Computed properties of La3Pt3Ge (P-1)

The starting structure is a calculated one from the Alexandria database (agm005924339).

Structure relaxed by r2SCAN in our DFT code. Also run on that structure: the hybrid HSE06 (our DFT code). Relaxed separately: PBEsol (our DFT code) and the machine-learned potential MACE-MPA-0.

Computing times, on virtual CPUs of a shared AMD EPYC server
Method | k-points | One run
r2SCAN (our DFT code) | 8×6×2 | 1.8 min on 2 CPUs
r2SCAN (VASP) | 8×6×2 | not given
PBEsol (our DFT code) | 8×6×2 | 2.2 min on 1 CPU
r2SCAN+SOC (our DFT code) | 8×6×2 | 3.8 min on 8 CPUs
HSE06 (our DFT code) | 8×6×2 | 2.7 min on 8 CPUs
HISS (our DFT code) | 8×6×2 | 4.1 min on 8 CPUs
MACE-MPA-0 | n/a | under 1 s on 1 CPU
One run is the wall time to compute the 14-atom cell from scratch, at fixed geometry with those k-points, plus any analysis of its bands, orbitals and charges, which differs between methods.

To within 0.02 Å, the relaxed crystal has the higher symmetry C2/m. In a test of crystals so near a higher symmetry, about one in twenty had stopped over 1 meV per atom short of its minimum. HSE06 tends to make a metal's bands too wide and its moments too large, so a GGA is often nearer to measurement. The density of states is a broadened average over interpolated bands, and can be 20% or more from the value at the Fermi level itself. The k-mesh alone can make changes of about 3% in the density of states, so its trend here is hardly resolved.

The crystal is triclinic, P-1 (No. 2), with a = 4.254 Å, b = 5.963 Å, c = 14.342 Å, α = 86.1°, β = 81.5°, γ = 69.1°. Its sites are Ge 2i (0.260, 0.081, 0.3985); La 2i (0.030, 0.328, 0.6130), 2i (0.102, 0.718, 0.0770), 2i (0.756, 0.258, 0.2299); Pt 2i (0.639, 0.270, 0.4520), 2i (0.373, 0.177, 0.0768), 2i (0.528, 0.181, 0.7667).

Property | r2SCAN | HSE06 | PBEsol | MACE-MPA-0
Formation energy (eV/atom) | −1.160 | n/a | −1.036 | −1.098
Volume per atom (Å³) | 24.01 | n/a | 23.11 | 24.24
Bulk modulus (GPa) | n/a | n/a | 96 | 78
Density of states within 0.4 eV of E_F (states/eV per atom) | 0.71 | 0.61 | 0.74 | n/a
Shear modulus (GPa) | n/a | n/a | 22 | 19
Debye temperature from elasticity (K) | n/a | n/a | 167 | 158
Highest phonon at Γ (cm⁻¹) | n/a | n/a | 228 | 188

It has no band gap in r2SCAN. It has none in HSE06 or HISS either.

At 0 K, PBEsol finds no imaginary vibration at the zone centre.